Orthorhombic Sm2Co2InSn3 from first principles

The starting structure is that of LaRhSn2 (Cmcm), with La replaced by Sm, Rh replaced by Co, and the Sn on one of its sites replaced by In.

Method
VASP relaxed the atoms and the lattice in PBE, with PBE PAW potentials (Co, In_d, Sn_d, Sm_3), a 520 eV cutoff, Gaussian smearing of 0.1 eV and 6×6×3 k-points along the computed cell's own vectors. The spins are collinear and spin–orbit coupling is left out, so no moment has an orbital part. An atom's moment is the part within a sphere round it, so the atoms' moments needn't add up to the cell's.

Computing times, on virtual CPUs of a shared server
Method | k-points | Work | Runs | Total CPU time
PBE (VASP) | 6×6×3 | 1 cell of 16 atoms, relaxed | 4 | 5.2 h
A total includes any relaxation, mostly from another method's geometry, and further runs for band edges, spin states, other properties or references, whose cells and meshes can differ.

The 4f electrons of Sm are frozen in the core, as in Sm³⁺, so no computed moment includes theirs. By Hund's rules the free ion has 0.71 μB, from spin and orbit together, and a crystal's field can lower that. The PBE formation energy is against the pure elements, each relaxed by the same method, and has no fitted corrections. In a test on known compounds, such values lay typically 0.05 eV per atom from measured enthalpies, and over 0.18 in one case of ten. It doesn't show whether the crystal is stable against other compounds.

Structure
The crystal is orthorhombic, Cmcm (No. 63), with a = 4.437 Å, b = 16.704 Å, c = 9.584 Å. These and the sites are of the conventional cell, and the computed one has 16 atoms.

Element | Site | Position | Spin moment in PBE, without the 4f electrons of Sm (μB)
Co | 8f | 0, 0.6462, 0.0122 | 0.00
In | 4c | 0, 0.4030, 1/4 | 0.00
Sn | 4c | 0, 0.5720, 1/4 | 0.00
Sn | 8f | 0, 0.1968, 0.5840 | 0.00
Sm | 4a | 0, 0, 0 | 0.00
Sm | 4c | 0, 0.2025, 1/4 | 0.00

Results
Property | Method and value
Net spin moment of the 16-atom cell, without the 4f electrons of Sm | PBE gives 0.00 μB
Formation energy | PBE gives −0.434 eV/atom
Volume | PBE gives 22.20 Å³ per atom

In PBE the state given has no atom with a moment of 0.1 μB or more, and no gap or one of under 0.1 eV. Its spins started with sizes of 2.5 μB on Co. The crystal was first relaxed from a start with parallel spins, and two other patterns of signs were then tried at that geometry. Both ended with much the same moments as the first. An order that wasn't tried may lie lower. The relaxation kept the symmetry of the atoms and their starting spins. Any distortions of under 0.02 Å were then averaged out.